Y4SiGeSe2 (Cmmm)

This crystal was modelled from Y4SiGeTe2 (P2/m) by rearranging the Ge and Te atoms into a pattern of space group Cmmm, then replacing Te by Se.

Method
We optimised the atoms and lattice with plane-wave r2SCAN in VASP, keeping the symmetry. For comparison we relaxed it with PBEsol (GPAW) and the machine-learned potential PET-OMat-S.

Computing times, on virtual CPUs of a shared Intel Xeon server
Method | k-points | One run
r2SCAN (VASP) | 5×5×9 | not given
r2SCAN (GPAW) | 5×5×9 | 5.9 min on 6 CPUs
PBEsol (GPAW) | 5×5×9 | 3.8 min on 2 CPUs
MGGAC (VASP) | 5×5×9 | not given
SCAN (VASP) | 5×5×9 | not given
PET-OMat-S | n/a | under 1 s on 1 CPU
One run is the wall time to compute the 8-atom cell from scratch, at fixed geometry with those k-points, plus any analysis of its bands, orbitals and charges, which differs between methods.

The density of states is a broadened average over interpolated bands, and can be 20% or more from the value at the Fermi level itself.

Structure
{"space_group": "Cmmm (No. 65)", "abc_angstrom": [8.239, 11.599, 4.117], "angles": [90, 90, 90], "sites": [["Si", "2c", 0, 0.5, 0.5], ["Se", "4e", 0.25, 0.25, 0], ["Y", "4g", 0.2512, 0, 0], ["Y", "4j", 0, 0.2507, 0.5], ["Ge", "2d", 0, 0, 0.5]]}

Stability
At 0 K, PET-OMat-S finds no imaginary vibration in a supercell of 16 atoms.

Properties
Property | r2SCAN | PBEsol | PET-OMat-S
Formation energy (eV/atom) | −1.586 | −1.433 | −1.382
Volume per atom (Å³) | 24.59 | 23.55 | 24.60
Bulk modulus (GPa) | n/a | n/a | 70
Density of states at E_F (states/eV per atom) | 0.17 | 0.20 | n/a

It has no band gap in r2SCAN.